Relaxed structures: Ga5AlN6

In Ga5AlN6, every Al atom was replaced by Sc, Y or In. Each began in the structure of Ga5AlN6, and the atoms and the lattice relaxed within its symmetry.

Ga5ScN6 (P3m1), relaxed in PBE:
{"group": "P3m1", "cell": {"a": 3.264, "c": 15.913}, "sites": [["Ga", "1a", 0, 0, 0.5028], ["Ga", "1a", 0, 0, 0.8301], ["Ga", "1c", "2/3", "1/3", 0.3394], ["Ga", "1c", "2/3", "1/3", 0.6665], ["Ga", "1c", "2/3", "1/3", 0.9938], ["N", "1a", 0, 0, 0.299], ["N", "1a", 0, 0, 0.6273], ["N", "1a", 0, 0, 0.9546], ["N", "1c", "2/3", "1/3", 0.117], ["N", "1c", "2/3", "1/3", 0.4639], ["N", "1c", "2/3", "1/3", 0.791], ["Sc", "1a", 0, 0, 0.1646]]}

Ga5YN6 (P3m1), unstable to distortion according to a learned potential, relaxed in PBE:
{"group": "P3m1", "cell": {"a": 3.301, "c": 16.241}, "sites": [["Ga", "1a", 0, 0, 0.5071], ["Ga", "1a", 0, 0, 0.8263], ["Ga", "1c", "2/3", "1/3", 0.3481], ["Ga", "1c", "2/3", "1/3", 0.6667], ["Ga", "1c", "2/3", "1/3", 0.9857], ["N", "1a", 0, 0, 0.3087], ["N", "1a", 0, 0, 0.6292], ["N", "1a", 0, 0, 0.9483], ["N", "1c", "2/3", "1/3", 0.1058], ["N", "1c", "2/3", "1/3", 0.4699], ["N", "1c", "2/3", "1/3", 0.7887], ["Y", "1a", 0, 0, 0.1655]]}

Ga5InN6 (P3m1), relaxed in PBE:
{"group": "P3m1", "cell": {"a": 3.274, "c": 16.084}, "sites": [["Ga", "1a", 0, 0, 0.5049], ["Ga", "1a", 0, 0, 0.8287], ["Ga", "1c", "2/3", "1/3", 0.343], ["Ga", "1c", "2/3", "1/3", 0.6668], ["Ga", "1c", "2/3", "1/3", 0.9904], ["In", "1a", 0, 0, 0.1672], ["N", "1a", 0, 0, 0.3039], ["N", "1a", 0, 0, 0.6275], ["N", "1a", 0, 0, 0.9512], ["N", "1c", "2/3", "1/3", 0.1114], ["N", "1c", "2/3", "1/3", 0.4657], ["N", "1c", "2/3", "1/3", 0.7893]]}

Ga5ScN6 (P3m1), held on the lattice of Ga5AlN6, relaxed in PBE:
{"group": "P3m1", "cell": {"a": 3.203, "c": 15.63}, "sites": [["Ga", "1a", 0, 0, 0.5027], ["Ga", "1a", 0, 0, 0.83], ["Ga", "1c", "2/3", "1/3", 0.3394], ["Ga", "1c", "2/3", "1/3", 0.6664], ["Ga", "1c", "2/3", "1/3", 0.9935], ["N", "1a", 0, 0, 0.2994], ["N", "1a", 0, 0, 0.6273], ["N", "1a", 0, 0, 0.9545], ["N", "1c", "2/3", "1/3", 0.1167], ["N", "1c", "2/3", "1/3", 0.4639], ["N", "1c", "2/3", "1/3", 0.7909], ["Sc", "1a", 0, 0, 0.1653]]}
